Crystal record: ZnSnSe2 (Imma)

This crystal was derived from MgSnO2 (Imma; itself made from SnO by substitution) by replacing Mg by Zn, then replacing O by Se.

Method
VASP relaxed the cell in rev-vdW-DF2, with PBE PAW potentials (Zn, Se, Sn_d), a 520 eV cutoff, Gaussian smearing of 0.1 eV. That geometry also served for r2SCAN+rVV10 (VASP).

Computing times, on virtual CPUs of a shared server
Method | k-points | One run
rev-vdW-DF2 (VASP) | 7×7×7 | 2.3 min on 8 CPUs
r2SCAN+rVV10 (VASP) | 7×7×7 | 8.7 min on 8 CPUs
One run is the wall time to compute the 8-atom cell from scratch, at fixed geometry with those k-points, plus any analysis of its bands, orbitals and charges, which differs between methods.

The cell's proportions changed by 52% as it relaxed. A machine-learned potential finds that this structure, once disturbed, distorts and gains at least 231 meV per atom. The density of states is a broadened average over interpolated bands, and can be 20% or more from the value at the Fermi level itself.

Properties
Method | Formation energy (eV/atom) | Volume per atom (Å³) | Density of states at E_F (states/eV per atom)
rev-vdW-DF2 | −0.232 | 26.85 | 0.27
r2SCAN+rVV10 | n/a | n/a | 0.19

It has no band gap in rev-vdW-DF2, and the states at the Fermi level are mainly Se p.

Structure
The crystal is orthorhombic (Imma). Its primitive cell in JSON:
{"lattice_angstrom": [[-3.5966, 3.6203, 4.1242], [3.5966, -3.6203, 4.1242], [3.5966, 3.6203, -4.1242]], "species": ["Se", "Se", "Se", "Se", "Zn", "Zn", "Sn", "Sn"], "fractional": [[0.7446, 0.0, 0.2446], [0.2554, 0.0, 0.7554], [0.2554, 0.5, 0.2554], [0.7446, 0.5, 0.7446], [0.5382, 0.7882, 0.75], [0.4618, 0.2118, 0.25], [0.8411, 0.5911, 0.25], [0.1589, 0.4089, 0.75]]}